Orthorhombic MnSnBi from first principles

The starting structure is that of CoSn2 (I4/mcm), with half of the Sn replaced by Bi and Co replaced by Mn in one ordered arrangement.

How was it computed?
VASP relaxed the cell in PBE, with PBE PAW potentials (Mn_pv, Sn_d, Bi_d), a 500 eV cutoff, Gaussian smearing of 0.1 eV. That geometry also served for r2SCAN (VASP). A copy was also relaxed with the machine-learned potential MACE-MPA-0.

Computing times, on virtual CPUs of a shared server
Method | k-points | One run
PBE (VASP) | 9×9×9 | 2.9 min on 8 CPUs
r2SCAN (VASP) | 9×9×9 | 4 min on 6 CPUs
MACE-MPA-0 | n/a | under 1 s on 1 CPU
One run is the wall time to compute the 6-atom cell from scratch, at fixed geometry with those k-points, plus any analysis of its bands, orbitals and charges, which differs between methods.

The density of states is a broadened average over interpolated bands, and can be 20% or more from the value at the Fermi level itself. The formation energy's elemental references include antiferromagnetic fcc Mn. Bulk MnSnBi was computed with parallel spins. At its relaxed geometry under PBE, the lower of two antiparallel starts ends about 55 meV per magnetic atom higher, and no other order was tried. The k-mesh alone can make changes of about 3% in the density of states, so its trend here is hardly resolved.

Where are the atoms?
The crystal is orthorhombic, Fmmm (No. 69), with a = 5.619 Å, b = 9.804 Å, c = 9.877 Å. Its sites are Mn 8f (1/4, 1/4, 1/4); Sn 8i (0, 0, 0.334); Bi 8h (0, 0.162, 0).

What is known of its stability?
At 0 K, local-orbital LDA in the program CP2K finds no imaginary vibration at the zone centre. In PBE it is unstable against its elements.

What does the calculation predict?
Property | Method and value
Formation energy (eV/atom) | PBE gives 0.117, MACE-MPA-0 gives 0.090
Spin moment per atom (μB) | PBE gives 1.02, r2SCAN gives 1.15
Volume per atom (Å³) | PBE gives 22.67, MACE-MPA-0 gives 22.33
Bulk modulus (GPa) | MACE-MPA-0 gives 52
Density of states at E_F (states/eV per atom) | PBE gives 0.62, r2SCAN gives 0.57
Shear modulus (GPa) | MACE-MPA-0 gives 32

It has no band gap in PBE, and the states at the Fermi level are mainly Mn d.